Monoclinic SrCaLa2Ag2S6 from first principles

SrCaLa2Ag2S6 was modelled from CaLaAgTe3 (P21/m) by replacing 50% of the Ca by Sr in an ordered pattern, then replacing Te by S.

How was it computed?
We optimised the atoms and lattice with plane-wave HSE06 in VASP, keeping the symmetry. For comparison we relaxed it with r2SCAN (VASP) and the machine-learned potential MACE-MPA-0.

Computing times, on virtual CPUs of a shared Intel Xeon server
Method | k-points | One run
HSE06 (VASP) | 2×4×2 | 10 min on 16 CPUs
r2SCAN (VASP) | 3×6×3 | 3.2 min on 4 CPUs
mBJ (VASP) | 3×6×3 | 17 min on 1 CPU
r2SCAN0 (VASP) | 2×3×2 | 4.8 min on 8 CPUs
MACE-MPA-0 | n/a | under 1 s on 1 CPU
One run is the wall time to compute the 12-atom cell from scratch, at fixed geometry with those k-points, plus any analysis of its bands, orbitals and charges, which differs between methods. Semilocal runs correct the energies, forces and stresses of HSE06 (VASP) for a coarse k-mesh, and a single run's time leaves them out.

The formation energy's elemental references include the S8 molecule. The HSE06 k-mesh is coarse, which can put its gap about 0.05 eV off.

Where are the atoms?
The crystal is monoclinic, Pm (No. 6), with a = 8.413 Å, b = 4.012 Å, c = 8.879 Å, β = 101.7°. Its sites are Sr 1b (0.656, 1/2, 0.673); Ca 1a (0.339, 0, 0.328); Ag 1b (0.105, 1/2, 0.090), 1a (0.910, 0, 0.917); S 1b (0.091, 1/2, 0.369), 1a (0.912, 0, 0.631), 1b (0.584, 1/2, 0.338), 1a (0.398, 0, 0.649), 1b (0.771, 1/2, 0.021), 1a (0.239, 0, 0.984); La 1b (0.177, 1/2, 0.722), 1a (0.819, 0, 0.277).

What is known of its stability?
At 0 K, MACE-MPA-0 finds no imaginary vibration in a supercell of 24 atoms.

What does the calculation predict?
Property | HSE06 | r2SCAN | MACE-MPA-0
Band gap (eV) | 2.20 | 1.65 | n/a
Formation energy (eV/atom) | −1.770 | −1.866 | −1.621
Volume per atom (Å³) | 24.46 | 24.49 | 24.83
Bulk modulus (GPa) | n/a | n/a | 51

In HSE06 the gap is nearly direct; the valence edge is mainly S p and Ag d. r2SCAN0 typically makes a semiconductor's gap 0.7 eV too wide. The hybrid r2SCAN0 in the program VASP disagrees on the band gap, giving 3.12 eV.